Relaxed structures: In3Ga

In In3Ga, a fraction x of the In atoms was replaced by Cu. Every composition used one cell of 8 atoms with 6 of these sites, and the atoms and the lattice relaxed.

In3Ga (Pm-3m), relaxed in PBEsol:
{"group": "Pm-3m", "cell": {"a": 4.557}, "sites": [["Ga", "1a", 0, 0, 0], ["In", "3c", 0, 0.5, 0.5]]}

In2CuGa (P4/mmm), relaxed in r2SCAN:
{"group": "P4/mmm", "cell": {"a": 4.412, "c": 4.021}, "sites": [["Cu", "1c", 0.5, 0.5, 0], ["Ga", "1a", 0, 0, 0], ["In", "2e", 0, 0.5, 0.5]]}

In2CuGa (P4/mmm), relaxed in PBEsol:
{"group": "P4/mmm", "cell": {"a": 4.394, "c": 3.984}, "sites": [["Cu", "1c", 0.5, 0.5, 0], ["Ga", "1a", 0, 0, 0], ["In", "2e", 0, 0.5, 0.5]]}

InCu2Ga (P4/mmm), relaxed in r2SCAN:
{"group": "P4/mmm", "cell": {"a": 4.023, "c": 3.772}, "sites": [["Cu", "2e", 0, 0.5, 0.5], ["Ga", "1a", 0, 0, 0], ["In", "1c", 0.5, 0.5, 0]]}

InCu2Ga (P4/mmm), relaxed in PBEsol:
{"group": "P4/mmm", "cell": {"a": 4.016, "c": 3.735}, "sites": [["Cu", "2e", 0, 0.5, 0.5], ["Ga", "1a", 0, 0, 0], ["In", "1c", 0.5, 0.5, 0]]}

InCu5Ga2 (I4/mmm), unstable to distortion according to a learned potential, relaxed in PBEsol:
{"group": "I4/mmm", "cell": {"a": 6.084, "c": 5.795}, "sites": [["Cu", "2a", 0, 0, 0], ["Cu", "8f", 0.25, 0.25, 0.25], ["Ga", "4c", 0, 0.5, 0], ["In", "2b", 0, 0, 0.5]]}

Cu3Ga (Pm-3m), relaxed in r2SCAN:
{"group": "Pm-3m", "cell": {"a": 3.648}, "sites": [["Cu", "3c", 0, 0.5, 0.5], ["Ga", "1a", 0, 0, 0]]}
